Relaxed structures: CdHg4Se4Te

In CdHg4Se4Te, one Hg atom in 12 (site 4 of 4) was replaced by Zn, Sb or Tl. All runs used one cell of 30 atoms, in which the atoms and the lattice relaxed.

Zn substituting for Hg (site 4 of 4) in CdHg4Se4Te (Imm2), 1 in 12, relaxed in PBE:
30
Lattice="4.454 4.4585 0 8.909 -4.4595 0 -2.227 -2.2292 -15.6826" pbc="T T T"
Cd 4.482 -4.487 -15.448
Cd 0 0 -15.413
Cd 4.427 0.028 -15.448
Se 6.681 -0.001 -13.978
Se 6.685 -4.609 -13.892
Se 2.224 0.149 -13.892
Hg 6.724 -2.27 -12.469
Hg 2.185 -2.19 -12.469
Zn 2.227 2.229 -12.47
Se -0.145 -2.225 -11.058
Se 9.054 -2.234 -11.058
Se 4.454 -2.23 -10.979
Hg 0 0 -9.499
Hg 4.424 0.026 -9.471
Hg 8.939 -0.027 -9.471
Se 6.681 -0.001 -7.958
Se 6.702 -4.457 -7.918
Se 2.207 -0.002 -7.918
Hg 2.228 -2.243 -6.391
Hg 6.681 -2.216 -6.391
Hg 2.227 2.229 -6.365
Se 4.454 -2.23 -4.835
Se 8.9 -2.224 -4.826
Se 4.463 2.223 -4.826
Hg 0 0 -3.269
Hg 4.468 -0.01 -3.267
Hg 8.895 0.009 -3.267
Te 2.236 0.021 -1.516
Te 6.681 -0.001 -1.484
Te 11.127 -0.022 -1.516

Sb substituting for Hg (site 4 of 4) in CdHg4Se4Te (Imm2), 1 in 12, relaxed in PBE:
30
Lattice="4.5059 4.527 0 9.0397 -4.5547 0 -2.253 -2.2635 -15.8155" pbc="T T T"
Cd 4.503 -4.543 -15.701
Cd 0 0 -15.712
Cd 4.537 -0.012 -15.701
Se 6.778 -4.453 -14.182
Se 2.262 -0.102 -14.182
Se 6.773 -0.014 -14.176
Hg 2.31 -2.367 -12.557
Hg 6.729 -2.188 -12.557
Sb 2.253 2.263 -12.62
Se 0.033 -2.279 -11.016
Se 4.52 -2.277 -11.021
Se 9.006 -2.276 -11.016
Hg 4.484 -0.061 -9.416
Hg 0 0 -9.396
Hg 9.062 0.033 -9.416
Se 6.773 -0.014 -7.958
Se 6.797 -4.538 -7.908
Se 2.243 -0.016 -7.908
Hg 2.258 -2.313 -6.385
Hg 6.781 -2.242 -6.385
Hg 2.253 2.263 -6.397
Se 4.52 -2.277 -4.859
Se 9.039 -2.279 -4.858
Se 4.506 2.251 -4.858
Hg 0 0 -3.361
Hg 4.512 -0.013 -3.336
Hg 9.034 -0.015 -3.336
Te 2.248 -0.008 -1.58
Te 6.773 -0.014 -1.58
Te 11.298 -0.02 -1.58

Tl substituting for Hg (site 4 of 4) in CdHg4Se4Te (Imm2), 1 in 12, relaxed in PBE:
30
Lattice="4.5048 4.5051 0 9.0043 -4.4997 0 -2.2524 -2.2525 -15.8555" pbc="T T T"
Cd 4.476 -4.479 -15.716
Cd 0 0 -15.746
Cd 4.528 -0.021 -15.716
Se 6.751 -4.385 -14.256
Se 2.254 -0.114 -14.256
Se 6.755 0.003 -14.181
Hg 2.276 -2.277 -12.604
Hg 6.729 -2.222 -12.604
Tl 2.252 2.253 -12.599
Se 4.502 -2.25 -11.05
Se 0.118 -2.259 -10.971
Se 8.886 -2.241 -10.971
Hg 0 0 -9.457
Hg 4.523 -0.031 -9.467
Hg 8.986 0.037 -9.467
Se 6.74 -4.503 -7.956
Se 2.265 0.004 -7.956
Se 6.755 0.003 -7.928
Hg 6.757 -2.259 -6.407
Hg 2.247 -2.241 -6.407
Hg 2.252 2.253 -6.422
Se 9.011 -2.251 -4.887
Se 4.502 -2.25 -4.884
Se 4.498 2.256 -4.887
Hg 0 0 -3.343
Hg 4.493 0.006 -3.34
Hg 9.016 -0.001 -3.34
Te 2.244 -0.016 -1.59
Te 6.755 0.003 -1.615
Te 11.265 0.022 -1.59
